Relaxed structures: Lu2Si2O7

One point defect at a time was put into Lu2Si2O7: O vacancy (site 3 of 4); Si vacancy; He interstitial. The perfect cell has 44 atoms. Its lattice was held, and the atoms relaxed.

Lu2Si2O7 (P21/c), relaxed in HSE06:
{"group": "P2_1/c", "cell": {"a": 4.709, "b": 10.656, "c": 5.511, "beta": 96.24}, "sites": [["Lu", "4e", 0.3932, 0.1516, 0.5925], ["O", "2a", 0, 0, 0], ["O", "4e", 0.1212, 0.2032, 0.2566], ["O", "4e", 0.2959, 0.5499, 0.1322], ["O", "4e", 0.3754, 0.684, 0.5405], ["Si", "4e", 0.1387, 0.6126, 0.3534]]}

Lu2Si2O7 (P21/c), relaxed in PBEsol:
{"group": "P2_1/c", "cell": {"a": 4.711, "b": 10.611, "c": 5.475, "beta": 96.14}, "sites": [["Lu", "4e", 0.392, 0.151, 0.5936], ["O", "2a", 0, 0, 0], ["O", "4e", 0.1219, 0.2053, 0.2593], ["O", "4e", 0.297, 0.5503, 0.1284], ["O", "4e", 0.3771, 0.6854, 0.542], ["Si", "4e", 0.139, 0.6139, 0.3523]]}

A neutral O vacancy (site 3 of 4) in Lu2Si2O7 (P21/c), 44-atom cell, relaxed in HSE06:
43
Lattice="-4.1127 0 -5.4764 5.3047 0 -5.481 0 -10.6565 0" pbc="T T T"
Si 0.467 -1.208 -10.157
O 0.466 -7.512 -9.697
O 1.606 -2.183 -9.537
Si 1.651 -6.597 -9.067
O -0.393 -0.547 -8.934
Lu -0.9 -9.052 -8.765
O -0.819 -3.413 -8.445
O 2.68 -7.431 -8.116
O 0.914 -5.449 -8.147
Lu -1.969 -1.623 -7.683
Lu 2.574 -1.61 -7.633
Si 0.17 -4.196 -7.42
O 0.181 -8.543 -6.921
O 1.308 -3.222 -6.798
Si 1.276 -9.625 -6.257
O -0.732 -4.797 -6.201
O 4.01 -4.83 -6.232
Lu 3.463 -7.017 -6.066
Lu -1.191 -6.94 -6.066
O 3.57 -1.97 -5.697
O -1.134 -1.88 -5.637
O -4.087 -10.652 -5.45
O -2.368 -8.668 -5.307
O 2.339 -8.749 -5.31
O 0.277 -10.297 -5.024
Lu 2.418 -3.716 -4.971
Lu -2.29 -3.704 -4.942
O -2.793 -5.847 -4.756
O 1.96 -5.84 -4.806
Si -0.234 -1.121 -4.518
O -0.086 -7.39 -4.223
O 1.015 -2.05 -4.052
Si 1.077 -6.461 -3.591
Lu -1.238 -9.019 -3.439
O -1.185 -0.57 -3.281
O -1.458 -3.335 -2.925
O 0.358 -5.238 -2.806
O 2.038 -7.275 -2.573
O 1.605 -10.15 -2.037
Si -0.428 -4.104 -1.931
O -0.412 -8.53 -1.466
O 0.737 -3.148 -1.312
Si 0.746 -9.47 -0.824

A neutral O vacancy (site 3 of 4) in Lu2Si2O7 (P21/c), 44-atom cell, relaxed in PBEsol:
43
Lattice="-4.121 0 -5.4466 5.3 0 -5.4396 0 -10.6107 0" pbc="T T T"
Si 0.455 -1.217 -10.087
O 0.451 -7.503 -9.654
O 1.597 -2.197 -9.46
Si 1.642 -6.586 -9.016
O -0.408 -0.549 -8.856
Lu -0.908 -9.019 -8.718
O -0.838 -3.385 -8.399
O 2.676 -7.421 -8.056
O 0.901 -5.436 -8.089
Lu -1.982 -1.611 -7.629
Lu 2.556 -1.595 -7.576
Si 0.158 -4.17 -7.368
O 0.174 -8.488 -6.895
O 1.302 -3.191 -6.741
Si 1.277 -9.582 -6.234
O 3.995 -4.805 -6.167
O -0.747 -4.771 -6.14
Lu 3.459 -6.981 -6.031
Lu -1.188 -6.906 -6.036
O 3.557 -1.974 -5.667
O -1.146 -1.886 -5.608
O -4.091 -10.606 -5.419
O 2.339 -8.702 -5.271
O -2.369 -8.612 -5.268
O 0.26 -10.241 -4.987
Lu -2.3 -3.695 -4.907
Lu 2.402 -3.704 -4.929
O 1.961 -5.82 -4.796
O -2.791 -5.825 -4.748
Si -0.239 -1.126 -4.482
O -0.094 -7.374 -4.208
O 1.019 -2.059 -4.017
Si 1.075 -6.443 -3.572
Lu -1.242 -8.988 -3.422
O -1.194 -0.569 -3.238
O -1.471 -3.303 -2.913
O 0.362 -5.203 -2.792
O 2.042 -7.258 -2.547
O 1.612 -10.102 -2.043
Si -0.433 -4.07 -1.911
O -0.415 -8.471 -1.471
O 0.737 -3.108 -1.286
Si 0.748 -9.414 -0.824

A neutral O vacancy (site 3 of 4) in Lu2Si2O7 (P21/c), 44-atom cell, relaxed in r2SCAN:
43
Lattice="-4.108 0 -5.4567 5.2982 0 -5.461 0 -10.6292 0" pbc="T T T"
Si 0.464 -1.21 -10.122
O 0.469 -7.505 -9.665
O 1.599 -2.19 -9.501
Si 1.65 -6.585 -9.035
O -0.397 -0.551 -8.896
Lu -0.893 -9.033 -8.736
O -0.829 -3.404 -8.416
O 2.683 -7.414 -8.084
O 0.91 -5.439 -8.115
Lu -1.972 -1.616 -7.654
Lu 2.561 -1.599 -7.604
Si 0.165 -4.183 -7.391
O 0.188 -8.511 -6.901
O 1.301 -3.203 -6.772
Si 1.28 -9.601 -6.239
O -0.732 -4.78 -6.165
O 4.005 -4.813 -6.198
Lu 3.464 -6.993 -6.046
Lu -1.18 -6.92 -6.045
O 3.559 -1.968 -5.683
O -1.14 -1.875 -5.62
O -4.079 -10.625 -5.43
O 2.344 -8.727 -5.29
O -2.356 -8.644 -5.285
O 0.276 -10.267 -5.005
Lu 2.404 -3.708 -4.951
Lu -2.294 -3.699 -4.923
O 1.956 -5.829 -4.801
O -2.79 -5.836 -4.749
Si -0.234 -1.121 -4.5
O -0.082 -7.381 -4.208
O 1.014 -2.055 -4.04
Si 1.078 -6.448 -3.579
Lu -1.235 -9.001 -3.424
O -1.181 -0.573 -3.257
O -1.466 -3.326 -2.917
O 0.361 -5.22 -2.796
O 2.045 -7.257 -2.561
O 1.604 -10.12 -2.041
Si -0.43 -4.088 -1.922
O -0.407 -8.494 -1.462
O 0.731 -3.125 -1.305
Si 0.748 -9.44 -0.822

A neutral Si vacancy in Lu2Si2O7 (P21/c), 44-atom cell, spin-polarized, relaxed in HSE06:
43
Lattice="-4.1127 0 -5.4764 5.3047 0 -5.481 0 -10.6565 0" pbc="T T T"
O 1.214 -0.01 -10.903
Si 0.434 -1.217 -10.147
O 0.515 -7.495 -9.568
O 1.585 -2.188 -9.535
Si 1.652 -6.508 -8.975
O -0.475 -0.61 -8.943
Lu -0.633 -9.126 -8.487
O -0.868 -3.39 -8.448
O 1.969 -10.115 -8.131
O 0.895 -5.338 -8.142
O 2.739 -7.24 -8.022
Lu 2.64 -1.595 -7.695
Si 0.139 -4.113 -7.401
O 0.341 -8.027 -6.851
O 1.296 -3.139 -6.808
Si -3.358 -9.472 -6.255
O 3.963 -4.853 -6.214
O -0.736 -4.731 -6.166
Lu -1.265 -6.841 -5.952
Lu 3.42 -7.046 -5.933
O 0.456 -0.121 -5.798
O 3.565 -1.962 -5.729
O -1.196 -1.945 -5.704
O -2.356 -8.657 -5.274
O 2.475 -8.873 -5.008
Lu -2.355 -3.691 -4.951
Lu 2.409 -3.744 -4.993
O 1.939 -5.886 -4.722
O -2.84 -5.795 -4.722
Si -0.163 -1.224 -4.691
O -0.079 -7.499 -4.168
O 1.022 -2.154 -4.114
Si 1.064 -6.552 -3.512
O -0.951 -0.504 -3.46
Lu -1.442 -8.992 -3.3
O -1.469 -3.35 -2.94
O 0.3 -5.332 -2.752
O 2.055 -7.319 -2.484
Lu 2.048 -1.633 -2.253
O 1.673 -10.143 -1.95
Si -0.472 -4.157 -1.932
O -0.467 -8.571 -1.369
O 0.685 -3.184 -1.33

A neutral Si vacancy in Lu2Si2O7 (P21/c), 44-atom cell, spin-polarized, relaxed in PBEsol:
43
Lattice="-4.121 0 -5.4466 5.3 0 -5.4396 0 -10.6107 0" pbc="T T T"
Si 0.436 -1.229 -10.081
O 0.475 -7.495 -9.542
O 1.591 -2.199 -9.455
Si 1.619 -6.493 -8.946
O -0.489 -0.6 -8.884
Lu -0.673 -9.094 -8.443
O -0.9 -3.353 -8.394
O 2.062 -10.126 -8.071
O 0.848 -5.321 -8.119
O 2.68 -7.233 -7.954
Lu 2.624 -1.557 -7.625
Si 0.123 -4.079 -7.353
O 0.3 -8.119 -6.797
O 1.295 -3.116 -6.755
O 3.94 -4.858 -6.148
O -0.734 -4.719 -6.104
Lu 3.377 -7.03 -5.902
Lu -1.221 -6.833 -5.91
O 0.574 -0.037 -5.772
O 3.568 -1.998 -5.686
O -1.182 -1.924 -5.697
O -4.105 -0.035 -5.452
O -2.379 -8.594 -5.228
Lu 2.392 -3.727 -4.951
O 2.363 -8.757 -4.899
Lu -2.321 -3.666 -4.906
O 1.924 -5.869 -4.702
O -2.824 -5.779 -4.715
Si -0.111 -1.147 -4.733
O -0.092 -7.494 -4.121
O 1.028 -2.135 -4.099
Si 1.065 -6.538 -3.472
O -0.936 -0.484 -3.459
Lu -1.5 -8.991 -3.267
O -1.471 -3.322 -2.914
O 0.296 -5.308 -2.727
O 2.067 -7.289 -2.426
Lu 2.026 -1.607 -2.235
O 1.679 -10.072 -1.963
Si -0.477 -4.13 -1.895
O -0.482 -8.497 -1.376
O 0.696 -3.16 -1.292
Si 0.745 -9.41 -0.786

A neutral Si vacancy in Lu2Si2O7 (P21/c), 44-atom cell, spin-polarized, relaxed in r2SCAN:
43
Lattice="-4.108 0 -5.4567 5.2982 0 -5.461 0 -10.6292 0" pbc="T T T"
O 1.221 -0.013 -10.861
Si 0.431 -1.224 -10.118
O 0.518 -7.488 -9.533
O 1.578 -2.198 -9.503
Si 1.655 -6.49 -8.95
O -0.478 -0.624 -8.908
Lu -0.58 -9.125 -8.425
O -0.887 -3.383 -8.423
O 1.933 -10.064 -8.127
O 0.896 -5.316 -8.125
O 2.745 -7.213 -7.992
Lu 2.613 -1.566 -7.67
Si 0.134 -4.094 -7.382
O 0.38 -8.003 -6.811
O 1.285 -3.112 -6.789
Si -3.349 -9.443 -6.232
O 3.947 -4.849 -6.178
O -0.724 -4.716 -6.134
Lu 3.399 -7.039 -5.904
Lu -1.231 -6.828 -5.926
O 0.458 -0.107 -5.812
O 3.553 -1.959 -5.723
O -1.204 -1.931 -5.693
O -2.348 -8.626 -5.25
O 2.465 -8.863 -4.951
Lu 2.39 -3.736 -4.98
Lu -2.344 -3.684 -4.93
O 1.933 -5.876 -4.703
O -2.828 -5.785 -4.721
Si -0.158 -1.195 -4.697
O -0.061 -7.509 -4.144
O 1.011 -2.145 -4.109
Si 1.072 -6.547 -3.484
O -0.958 -0.496 -3.451
Lu -1.451 -8.975 -3.283
O -1.481 -3.339 -2.923
O 0.288 -5.33 -2.737
O 2.077 -7.303 -2.458
Lu 2.027 -1.623 -2.25
O 1.68 -10.107 -1.95
Si -0.481 -4.149 -1.918
O -0.472 -8.545 -1.359
O 0.68 -3.175 -1.321

A neutral He interstitial in Lu2Si2O7 (P21/c), 44-atom cell, relaxed in HSE06:
45
Lattice="-4.1127 0 -5.4764 5.3047 0 -5.481 0 -10.6565 0" pbc="T T T"
Si 0.449 -1.201 -10.151
O 0.474 -7.487 -9.607
O 1.616 -2.16 -9.557
Si 1.644 -6.505 -9.054
O -0.432 -0.535 -8.944
Lu -0.928 -9.057 -8.744
O -0.847 -3.321 -8.44
O 0.929 -5.23 -8.342
O 2.642 -7.252 -8.012
Lu 2.698 -1.617 -7.717
O 2.229 -10.126 -7.508
Si 0.163 -4.104 -7.447
O 0.117 -8.607 -6.894
O 1.316 -3.156 -6.808
He 0.966 -6.554 -6.454
Si 1.335 -9.487 -6.297
O -0.709 -4.811 -6.252
O 3.971 -4.785 -6.197
Lu -1.222 -6.967 -5.988
Lu 3.53 -6.933 -5.975
O -1.147 -1.963 -5.698
O 3.566 -1.958 -5.707
O 5.287 -10.648 -5.477
O 0.674 -0.056 -5.466
O 2.317 -8.667 -5.292
O -2.377 -8.709 -5.244
Lu -2.311 -3.718 -4.979
Lu 2.397 -3.697 -4.96
O -2.792 -5.878 -4.809
Si -0.136 -1.215 -4.672
O 1.993 -5.821 -4.631
O -0.099 -7.478 -4.161
O 0.995 -2.198 -4.05
Si 1.048 -6.526 -3.507
O -1.008 -0.521 -3.474
Lu -1.496 -9.031 -3.24
O -1.443 -3.375 -2.967
O 0.273 -5.362 -2.687
O 2.022 -7.33 -2.49
Lu 2.08 -1.613 -2.225
O 1.586 -10.129 -2.022
Si -0.453 -4.13 -1.926
O -0.421 -8.479 -1.396
O 0.71 -3.167 -1.327
Si 0.732 -9.457 -0.8

A neutral He interstitial in Lu2Si2O7 (P21/c), 44-atom cell, relaxed in PBEsol:
45
Lattice="-4.121 0 -5.4466 5.3 0 -5.4396 0 -10.6107 0" pbc="T T T"
Si 0.435 -1.21 -10.079
O 0.459 -7.475 -9.554
O 1.61 -2.171 -9.48
Si 1.637 -6.489 -9.001
O -0.451 -0.539 -8.866
Lu -0.935 -9.026 -8.699
O -0.863 -3.29 -8.397
O 0.928 -5.196 -8.297
O 2.636 -7.232 -7.944
Lu 2.684 -1.602 -7.659
O 2.229 -10.075 -7.481
Si 0.153 -4.07 -7.395
O 0.098 -8.562 -6.859
O 1.31 -3.117 -6.748
He 0.94 -6.518 -6.411
Si 1.33 -9.436 -6.262
O -0.725 -4.787 -6.198
O 3.957 -4.758 -6.133
Lu -1.22 -6.933 -5.959
Lu 3.532 -6.895 -5.937
O -1.161 -1.969 -5.672
O 3.555 -1.964 -5.675
O 5.279 -10.6 -5.436
O 0.685 -0.069 -5.43
O -2.378 -8.658 -5.204
O 2.316 -8.613 -5.249
Lu -2.324 -3.71 -4.944
Lu 2.386 -3.687 -4.92
O -2.791 -5.859 -4.804
O 2.003 -5.802 -4.612
Si -0.143 -1.226 -4.636
O -0.105 -7.468 -4.149
O 0.988 -2.216 -4.003
Si 1.046 -6.512 -3.488
O -1.019 -0.519 -3.437
Lu -1.494 -8.995 -3.226
O -1.454 -3.343 -2.958
O 0.266 -5.341 -2.67
O 2.024 -7.317 -2.462
Lu 2.071 -1.6 -2.202
O 1.59 -10.081 -2.029
Si -0.457 -4.097 -1.908
O -0.425 -8.418 -1.401
O 0.711 -3.133 -1.303
Si 0.734 -9.402 -0.801

A neutral He interstitial in Lu2Si2O7 (P21/c), 44-atom cell, relaxed in r2SCAN:
45
Lattice="-4.108 0 -5.4567 5.2982 0 -5.461 0 -10.6292 0" pbc="T T T"
Si 0.445 -1.201 -10.113
O 0.476 -7.479 -9.571
O 1.61 -2.166 -9.522
Si 1.645 -6.492 -9.023
O -0.433 -0.539 -8.899
Lu -0.922 -9.038 -8.717
O -0.855 -3.31 -8.412
O 0.932 -5.212 -8.316
O 2.646 -7.231 -7.978
Lu 2.687 -1.608 -7.689
O 2.228 -10.094 -7.495
Si 0.161 -4.088 -7.42
O 0.115 -8.584 -6.87
O 1.309 -3.133 -6.782
He 0.957 -6.538 -6.428
Si 1.336 -9.461 -6.276
O -0.708 -4.795 -6.221
O 3.965 -4.766 -6.163
Lu -1.21 -6.948 -5.968
Lu 3.533 -6.909 -5.954
O -1.155 -1.958 -5.682
O 3.552 -1.952 -5.69
O 5.278 -10.618 -5.456
O 0.684 -0.064 -5.446
O 2.32 -8.641 -5.273
O -2.364 -8.687 -5.221
Lu -2.316 -3.714 -4.96
Lu 2.387 -3.69 -4.941
O -2.789 -5.87 -4.806
Si -0.138 -1.217 -4.655
O 1.997 -5.808 -4.617
O -0.091 -7.47 -4.149
O 0.985 -2.209 -4.031
Si 1.051 -6.513 -3.493
O -1.006 -0.522 -3.453
Lu -1.484 -9.01 -3.229
O -1.451 -3.366 -2.959
O 0.271 -5.351 -2.675
O 2.028 -7.314 -2.476
Lu 2.068 -1.605 -2.216
O 1.582 -10.098 -2.026
Si -0.456 -4.114 -1.918
O -0.415 -8.442 -1.391
O 0.704 -3.147 -1.321
Si 0.734 -9.428 -0.798
